Crystal record: Sc7GaN8 (R-3m)

Sc7GaN8 was modelled from Sc7InN8 (R-3m; itself made from ScN by substitution) by replacing In by Ga.

Method
Structure relaxed by PBE in the program VASP. Relaxed separately: the machine-learned potential PET-OMat-S.

Computing times, on virtual CPUs of a shared server
Method | k-points | One run
PBE (VASP) | 9×9×9 | 3.8 min on 8 CPUs
PET-OMat-S | n/a | under 1 s on 1 CPU
One run is the wall time to compute the 16-atom cell from scratch, at fixed geometry with those k-points, plus any analysis of its bands, orbitals and charges, which differs between methods.

Properties
Property | Method and value
Band gap (eV) | PBE gives 0.18
Formation energy (eV/atom) | PBE gives −1.666, PET-OMat-S gives −1.721
Volume per atom (Å³) | PBE gives 11.31, PET-OMat-S gives 11.31
Bulk modulus (GPa) | PET-OMat-S gives 197

Stability
At 0 K, PET-OMat-S finds no imaginary vibration in a supercell of 64 atoms.

Structure
The crystal is trigonal (R-3m). Its primitive cell in extended XYZ format, in Å:
16
Lattice="0 0 3.1828 0 -2.7564 1.5914 20.6279 0.9188 -1.5914" pbc="T T T"
N 1.196 -1.838 3.183
N 19.432 0 0
N 16.846 -1.838 3.183
N 14.233 -0.919 1.591
N 11.62 0 0
N 9.008 -1.838 3.183
N 6.395 -0.919 1.591
N 3.781 0 0
Sc 2.471 -0.919 1.591
Sc 18.157 -0.919 1.591
Sc 15.539 0 0
Sc 12.927 -1.838 3.183
Sc 10.314 -0.919 1.591
Sc 7.701 0 0
Sc 5.088 -1.838 3.183
Ga 0 0 0

Sc has 6 N at 2.24 to 2.26 Å; Ga has 6 N at 2.19 Å.